Relaxed structures: Hf5BN4

Hydrostatic pressure was applied to Hf5BN4. The atoms and the lattice relaxed at each pressure.

Hf5BN4 (I4/m), relaxed in AM05 (VASP):
{"group": "I4/m", "cell": {"a": 7.193, "c": 4.527}, "sites": [["B", "2b", 0, 0, 0.5], ["Hf", "2a", 0, 0, 0], ["Hf", "8h", 0.0995, 0.6983, 0.5], ["N", "8h", 0.102, 0.6987, 0]]}

Hf5BN4 (I4/m), relaxed in vdW-DF3-opt1 (Quantum ESPRESSO):
{"group": "I4/m", "cell": {"a": 7.235, "c": 4.552}, "sites": [["B", "2b", 0, 0, 0.5], ["Hf", "2a", 0, 0, 0], ["Hf", "8h", 0.0989, 0.6991, 0.5], ["N", "8h", 0.1019, 0.6986, 0]]}

Hf5BN4 (I4/m), relaxed in r2SCAN+rVV10+SOC (our DFT code):
{"group": "I4/m", "cell": {"a": 7.24, "c": 4.552}, "sites": [["B", "2b", 0, 0, 0.5], ["Hf", "2a", 0, 0, 0], ["Hf", "8h", 0.0981, 0.7003, 0.5], ["N", "8h", 0.1017, 0.6978, 0]]}

Hf5BN4 (I4/m), relaxed in HSEsol (our DFT code):
{"group": "I4/m", "cell": {"a": 7.209, "c": 4.536}, "sites": [["B", "2b", 0, 0, 0.5], ["Hf", "2a", 0, 0, 0], ["Hf", "8h", 0.0985, 0.6995, 0.5], ["N", "8h", 0.1018, 0.6981, 0]]}

Hf5BN4 (I4/m), relaxed in HSE06 (our DFT code):
{"group": "I4/m", "cell": {"a": 7.258, "c": 4.565}, "sites": [["B", "2b", 0, 0, 0.5], ["Hf", "2a", 0, 0, 0], ["Hf", "8h", 0.0981, 0.7002, 0.5], ["N", "8h", 0.1017, 0.6977, 0]]}

Hf5BN4 (I4/m), relaxed in BLYP (SIESTA):
{"group": "I4/m", "cell": {"a": 7.377, "c": 4.632}, "sites": [["B", "2b", 0, 0, 0.5], ["Hf", "2a", 0, 0, 0], ["Hf", "8h", 0.0965, 0.7016, 0.5], ["N", "8h", 0.1019, 0.6981, 0]]}

Hf5BN4 (I4/m), at 1.5 GPa, relaxed in r2SCAN (our DFT code):
{"group": "I4/m", "cell": {"a": 7.248, "c": 4.557}, "sites": [["B", "2b", 0, 0, 0.5], ["Hf", "2a", 0, 0, 0], ["Hf", "8h", 0.098, 0.7005, 0.5], ["N", "8h", 0.1017, 0.6978, 0]]}

Hf5BN4 (I4/m), at 1.5 GPa, relaxed in PBEsol (our DFT code):
{"group": "I4/m", "cell": {"a": 7.203, "c": 4.533}, "sites": [["B", "2b", 0, 0, 0.5], ["Hf", "2a", 0, 0, 0], ["Hf", "8h", 0.0992, 0.6986, 0.5], ["N", "8h", 0.1019, 0.6988, 0]]}

Hf5BN4 (I4/m), at 1.5 GPa, relaxed in vdW-DF3-opt1 (Quantum ESPRESSO):
{"group": "I4/m", "cell": {"a": 7.221, "c": 4.543}, "sites": [["B", "2b", 0, 0, 0.5], ["Hf", "2a", 0, 0, 0], ["Hf", "8h", 0.099, 0.699, 0.5], ["N", "8h", 0.1019, 0.6987, 0]]}

Hf5BN4 (I4/m), at 1.5 GPa, relaxed in r2SCAN+rVV10+SOC (our DFT code):
{"group": "I4/m", "cell": {"a": 7.226, "c": 4.544}, "sites": [["B", "2b", 0, 0, 0.5], ["Hf", "2a", 0, 0, 0], ["Hf", "8h", 0.0982, 0.7002, 0.5], ["N", "8h", 0.1017, 0.6979, 0]]}

Hf5BN4 (I4/m), at 1.5 GPa, relaxed in HSEsol (our DFT code):
{"group": "I4/m", "cell": {"a": 7.196, "c": 4.528}, "sites": [["B", "2b", 0, 0, 0.5], ["Hf", "2a", 0, 0, 0], ["Hf", "8h", 0.0986, 0.6994, 0.5], ["N", "8h", 0.1018, 0.6981, 0]]}

Hf5BN4 (I4/m), at 1.5 GPa, relaxed in HSE06 (our DFT code):
{"group": "I4/m", "cell": {"a": 7.244, "c": 4.556}, "sites": [["B", "2b", 0, 0, 0.5], ["Hf", "2a", 0, 0, 0], ["Hf", "8h", 0.0982, 0.7001, 0.5], ["N", "8h", 0.1017, 0.6978, 0]]}

Hf5BN4 (I4/m), at 1.5 GPa, relaxed in BLYP (SIESTA):
{"group": "I4/m", "cell": {"a": 7.36, "c": 4.623}, "sites": [["B", "2b", 0, 0, 0.5], ["Hf", "2a", 0, 0, 0], ["Hf", "8h", 0.0967, 0.7015, 0.5], ["N", "8h", 0.1019, 0.6982, 0]]}

Hf5BN4 (I4/m), at 3 GPa, relaxed in r2SCAN (our DFT code):
{"group": "I4/m", "cell": {"a": 7.234, "c": 4.548}, "sites": [["B", "2b", 0, 0, 0.5], ["Hf", "2a", 0, 0, 0], ["Hf", "8h", 0.0981, 0.7004, 0.5], ["N", "8h", 0.1017, 0.6979, 0]]}

Hf5BN4 (I4/m), at 3 GPa, relaxed in PBEsol (our DFT code):
{"group": "I4/m", "cell": {"a": 7.189, "c": 4.524}, "sites": [["B", "2b", 0, 0, 0.5], ["Hf", "2a", 0, 0, 0], ["Hf", "8h", 0.0993, 0.6985, 0.5], ["N", "8h", 0.1019, 0.6989, 0]]}

Hf5BN4 (I4/m), at 3 GPa, relaxed in vdW-DF3-opt1 (Quantum ESPRESSO):
{"group": "I4/m", "cell": {"a": 7.207, "c": 4.535}, "sites": [["B", "2b", 0, 0, 0.5], ["Hf", "2a", 0, 0, 0], ["Hf", "8h", 0.099, 0.6989, 0.5], ["N", "8h", 0.1019, 0.6987, 0]]}

Hf5BN4 (I4/m), at 3 GPa, relaxed in r2SCAN+rVV10+SOC (our DFT code):
{"group": "I4/m", "cell": {"a": 7.212, "c": 4.536}, "sites": [["B", "2b", 0, 0, 0.5], ["Hf", "2a", 0, 0, 0], ["Hf", "8h", 0.0983, 0.7002, 0.5], ["N", "8h", 0.1017, 0.6979, 0]]}

Hf5BN4 (I4/m), at 3 GPa, relaxed in HSEsol (our DFT code):
{"group": "I4/m", "cell": {"a": 7.183, "c": 4.52}, "sites": [["B", "2b", 0, 0, 0.5], ["Hf", "2a", 0, 0, 0], ["Hf", "8h", 0.0987, 0.6994, 0.5], ["N", "8h", 0.1018, 0.6982, 0]]}

Hf5BN4 (I4/m), at 3 GPa, relaxed in HSE06 (our DFT code):
{"group": "I4/m", "cell": {"a": 7.23, "c": 4.548}, "sites": [["B", "2b", 0, 0, 0.5], ["Hf", "2a", 0, 0, 0], ["Hf", "8h", 0.0982, 0.7, 0.5], ["N", "8h", 0.1017, 0.6979, 0]]}

Hf5BN4 (I4/m), at 3 GPa, relaxed in BLYP (SIESTA):
{"group": "I4/m", "cell": {"a": 7.343, "c": 4.614}, "sites": [["B", "2b", 0, 0, 0.5], ["Hf", "2a", 0, 0, 0], ["Hf", "8h", 0.0969, 0.7014, 0.5], ["N", "8h", 0.1019, 0.6983, 0]]}

Hf5BN4 (I4/m), at 6 GPa, relaxed in r2SCAN (our DFT code):
{"group": "I4/m", "cell": {"a": 7.207, "c": 4.532}, "sites": [["B", "2b", 0, 0, 0.5], ["Hf", "2a", 0, 0, 0], ["Hf", "8h", 0.0983, 0.7003, 0.5], ["N", "8h", 0.1017, 0.698, 0]]}

Hf5BN4 (I4/m), at 6 GPa, relaxed in PBEsol (our DFT code):
{"group": "I4/m", "cell": {"a": 7.163, "c": 4.508}, "sites": [["B", "2b", 0, 0, 0.5], ["Hf", "2a", 0, 0, 0], ["Hf", "8h", 0.0994, 0.6984, 0.5], ["N", "8h", 0.1019, 0.699, 0]]}

Hf5BN4 (I4/m), at 6 GPa, relaxed in AM05 (VASP):
{"group": "I4/m", "cell": {"a": 7.141, "c": 4.495}, "sites": [["B", "2b", 0, 0, 0.5], ["Hf", "2a", 0, 0, 0], ["Hf", "8h", 0.0997, 0.698, 0.5], ["N", "8h", 0.102, 0.6989, 0]]}

Hf5BN4 (I4/m), at 6 GPa, relaxed in vdW-DF3-opt1 (Quantum ESPRESSO):
{"group": "I4/m", "cell": {"a": 7.181, "c": 4.519}, "sites": [["B", "2b", 0, 0, 0.5], ["Hf", "2a", 0, 0, 0], ["Hf", "8h", 0.0992, 0.6988, 0.5], ["N", "8h", 0.102, 0.6988, 0]]}

Hf5BN4 (I4/m), at 6 GPa, relaxed in r2SCAN+rVV10+SOC (our DFT code):
{"group": "I4/m", "cell": {"a": 7.186, "c": 4.52}, "sites": [["B", "2b", 0, 0, 0.5], ["Hf", "2a", 0, 0, 0], ["Hf", "8h", 0.0984, 0.7, 0.5], ["N", "8h", 0.1017, 0.6981, 0]]}

Hf5BN4 (I4/m), at 6 GPa, relaxed in HSEsol (our DFT code):
{"group": "I4/m", "cell": {"a": 7.158, "c": 4.504}, "sites": [["B", "2b", 0, 0, 0.5], ["Hf", "2a", 0, 0, 0], ["Hf", "8h", 0.0989, 0.6992, 0.5], ["N", "8h", 0.1018, 0.6983, 0]]}

Hf5BN4 (I4/m), at 6 GPa, relaxed in HSE06 (our DFT code):
{"group": "I4/m", "cell": {"a": 7.203, "c": 4.532}, "sites": [["B", "2b", 0, 0, 0.5], ["Hf", "2a", 0, 0, 0], ["Hf", "8h", 0.0984, 0.6999, 0.5], ["N", "8h", 0.1017, 0.698, 0]]}

Hf5BN4 (I4/m), at 6 GPa, relaxed in BLYP (SIESTA):
{"group": "I4/m", "cell": {"a": 7.311, "c": 4.597}, "sites": [["B", "2b", 0, 0, 0.5], ["Hf", "2a", 0, 0, 0], ["Hf", "8h", 0.0972, 0.7011, 0.5], ["N", "8h", 0.1019, 0.6984, 0]]}
